Relaxed structures: CsGeBr3

In CsGeBr3, one Ge atom in 7 was replaced by Al, Ga or In. All runs used one cell of 35 atoms, in which the atoms and the lattice relaxed.

Al substituting for Ge in CsGeBr3 (R3m), 1 in 7, relaxed in PBEsol (GPAW):
35
Lattice="0.0187 0.0133 -9.4684 3.8482 -11.1388 3.1639 -7.722 -8.9098 -3.1292" pbc="T T T"
Br -3.855 -13.417 -9.369
Br -1.938 -10.025 -9.417
Cs -3.866 -6.683 -9.416
Br -1.951 -3.32 -9.398
Cs 0.018 0.013 -9.422
Br -5.902 -9.954 -9.298
Ge -3.775 -15.558 -7.885
Al -7.689 -8.885 -7.867
Ge 0.09 -8.854 -7.931
Cs -3.869 -11.12 -6.26
Br -5.935 -7.853 -6.316
Br -1.919 -7.797 -6.285
Br 1.933 -7.788 -6.276
Cs 0.012 -4.436 -6.279
Br -1.91 -14.462 -6.225
Br 0.002 -11.141 -6.24
Br -3.87 -4.482 -6.249
Br -3.91 -17.946 -6.14
Ge -3.788 -6.648 -4.773
Ge 0.069 -13.307 -4.748
Br -0.002 -2.122 -3.181
Cs -3.867 -15.602 -3.1
Br -5.833 -12.265 -3.103
Br -1.984 -12.227 -3.061
Br -3.872 -8.946 -3.074
Cs 0.008 -8.907 -3.117
Br -1.974 -5.592 -3.15
Br 1.903 -5.54 -3.103
Br 2.026 -12.213 -3.012
Ge -3.805 -11.091 -1.571
Ge 0.069 -4.399 -1.62
Cs -0.002 -13.366 0.049
Br 1.99 -10.11 -0.019
Br -0.005 -6.687 0.023
Br -1.955 -16.714 0.09

Ga substituting for Ge in CsGeBr3 (R3m), 1 in 7, relaxed in PBEsol (GPAW):
{"group": "R3", "cell": {"a": 20.44, "c": 9.53}, "sites": [["Br", "9b", 0.025, 0.9052, 0.3412], ["Br", "9b", 0.025, 0.405, 0.3417], ["Br", "9b", 0.0698, 0.7149, 0.0069], ["Br", "9b", 0.0735, 0.2156, 0.0081], ["Br", "9b", 0.1187, 0.0237, 0.6736], ["Br", "9b", 0.1668, 0.336, 0.3411], ["Br", "9b", 0.1895, 0.7369, 0.676], ["Cs", "3a", 0, 0, 0.0082], ["Cs", "9b", 0.0475, 0.8085, 0.6702], ["Cs", "9b", 0.1435, 0.429, 0.0034], ["Ga", "3a", 0, 0, 0.4896], ["Ge", "9b", 0.0461, 0.8102, 0.1604], ["Ge", "9b", 0.1436, 0.4309, 0.4868]]}

In substituting for Ge in CsGeBr3 (R3m), 1 in 7, relaxed in PBEsol (GPAW):
{"group": "R3", "cell": {"a": 20.575, "c": 9.571}, "sites": [["Br", "9b", 0.025, 0.404, 0.3437], ["Br", "9b", 0.0263, 0.9029, 0.3358], ["Br", "9b", 0.0699, 0.7138, 0.0031], ["Br", "9b", 0.0738, 0.2166, 0.0062], ["Br", "9b", 0.1219, 0.0249, 0.6782], ["Br", "9b", 0.1663, 0.3355, 0.3409], ["Br", "9b", 0.1883, 0.7365, 0.675], ["Cs", "3a", 0, 0, 0.0076], ["Cs", "9b", 0.0476, 0.8075, 0.6704], ["Cs", "9b", 0.1431, 0.4279, 0.0023], ["Ge", "9b", 0.047, 0.8091, 0.1587], ["Ge", "9b", 0.1419, 0.4276, 0.493], ["In", "3a", 0, 0, 0.4967]]}
